Trigonal InMnVCl6 from first principles

InMnVCl6 was modelled from InMnVF6 (P312) by replacing F by Cl.

How was it computed?
GPAW relaxed the cell in PBEsol, with GPAW's PBE PAW data sets, plane waves to 600 eV, Gaussian smearing of 0.1 eV. A copy was also relaxed with r2SCAN (VASP) and mBEEF (VASP).

Computing times, on virtual CPUs of a shared Intel Xeon server
Method | k-points | One run
PBEsol (GPAW) | 5×5×5 | 1.9 min on 4 CPUs
r2SCAN (VASP) | 5×5×5 | not given
mBEEF (VASP) | 5×5×5 | not given
PBEsol+DMFT (w2dynamics) | 6×6×6 | not given
One run is the wall time to compute the 9-atom cell from scratch, at fixed geometry with those k-points, plus any analysis of its bands, orbitals and charges, which differs between methods. DMFT's k-points and times are for primitive cells, which can have fewer atoms, and one run covers its bands and all the iterations of its loop.

PBEsol often misses the gap of magnetic compounds like this one. The formation energy's elemental references include antiferromagnetic fcc Mn. mBEEF is a meta-GGA that was fitted to molecules, solids and adsorption together. The density of states is a broadened average over interpolated bands, and can be 20% or more from the value at the Fermi level itself. Bulk InMnVCl6 was computed with parallel spins. At its relaxed geometry under PBEsol, one antiparallel start ends about 35 meV per magnetic atom higher, and no other order was tried.

Where are the atoms?
data_InMnVCl6
_symmetry_space_group_name_H-M 'P312'
_symmetry_Int_Tables_number 149
_cell_length_a 6.32
_cell_length_b 6.32
_cell_length_c 6.612
_cell_angle_alpha 90
_cell_angle_beta 90
_cell_angle_gamma 120
loop_
_atom_site_label
_atom_site_fract_x
_atom_site_fract_y
_atom_site_fract_z
Cl1 0.3452 0.0426 0.208
V1 0.6667 0.3333 0
Mn1 0 0 0
In1 0.3333 0.6667 0.5

What does the calculation predict?
Formation energy (eV/atom): PBEsol gives −1.100, r2SCAN gives −1.457, mBEEF gives −1.437
Spin moment per atom (μB): PBEsol gives 0.78, r2SCAN gives 0.78, mBEEF gives 0.78
Volume per atom (Å³): PBEsol gives 25.41, r2SCAN gives 25.09, mBEEF gives 26.72
Density of states at E_F (states/eV per atom): PBEsol gives 0.66, r2SCAN gives 0.39, mBEEF gives 0.51

It has no band gap in PBEsol, and the states at the Fermi level are mainly V d. The hybrid HSE06 in the program VASP has no result, as it failed a test of convergence. Dynamical mean-field theory (PBEsol+DMFT in w2dynamics; U = 6.8 eV and J = 0.76 eV on Mn d; U = 5.8 eV and J = 0.64 eV on V d; a static U of 4 eV on Cl p) describes the paramagnet at 600 K. Such results depend on U and J, and a gap is typically 0.6 eV off. The paramagnet is an insulator, whose states are 49% V and Mn d just below the gap and 88% just above. It has a gap of about 0.8 eV and unscreened d moments of up to 4.8 μB.